Relaxed structures: AgBSe2

The outermost plane of Se on both faces of a (110) film of AgBSe2 was replaced by S or Te. The film has 16 atoms in its cell. They relaxed, at the in-plane lattice that an earlier step gave it.

A (110) film of AgBSe2, about 8 Å thick (on the ordered crystal's own axes), relaxed in PBEsol:
16
Lattice="6.1172 0 0 -0.8499 6.0578 0 0 0 19.6304" pbc="T T F"
Se 1.808 4.27 6.12
Se 5.075 0.338 7.057
Ag -0.13 2.864 7.112
B 2.313 5.64 7.388
Ag 2.466 3.368 8.443
Se 1.989 0.65 8.633
B 6.099 0.026 8.811
Se 4.933 4.046 9.154
Se 5.358 1.017 10.476
B 5.674 3.055 10.819
Se 1.564 3.679 10.998
Ag 2.891 0.339 11.187
B 2.738 2.611 12.243
Ag -0.555 5.893 12.518
Se 4.65 3.367 12.573
Se 2.233 1.242 13.51

A (110) film of AgBSe2, about 8 Å thick (on the ordered crystal's own axes), with S for the outermost Se, relaxed in PBEsol:
16
Lattice="6.1172 0 0 -0.8499 6.0578 0 0 0 20.3904" pbc="T T F"
S 1.82 4.301 6.666
Se 5.059 0.343 7.436
Ag -0.066 2.872 7.508
B 2.287 5.626 7.755
Ag 2.476 3.345 8.862
Se 1.966 0.653 8.996
B 6.08 0.024 9.187
Se 4.931 4.039 9.526
Se 5.356 1.01 10.864
B 5.655 3.053 11.203
Se 1.541 3.682 11.394
Ag 2.901 0.316 11.529
B 2.712 2.597 12.635
Ag -0.491 5.901 12.882
Se 4.634 3.372 12.954
S 2.245 1.272 13.724

A (110) film of AgBSe2, about 8 Å thick (on the ordered crystal's own axes), with Te for the outermost Se, relaxed in PBEsol:
16
Lattice="6.1172 0 0 -0.8499 6.0578 0 0 0 20.3904" pbc="T T F"
Te 1.783 4.209 6.279
Se 5.098 0.337 7.442
Ag -0.232 2.867 7.456
B 2.347 5.658 7.783
Ag 2.463 3.384 8.769
Se 2.024 0.649 9.038
B 0.011 0.035 9.198
Se 4.941 4.062 9.544
Se 5.366 1.033 10.846
B -0.414 3.064 11.192
Se 1.599 3.678 11.352
Ag 2.888 0.355 11.622
B 2.772 2.629 12.607
Se 4.673 3.366 12.948
Ag -0.657 5.896 12.935
Te 2.208 1.18 14.111
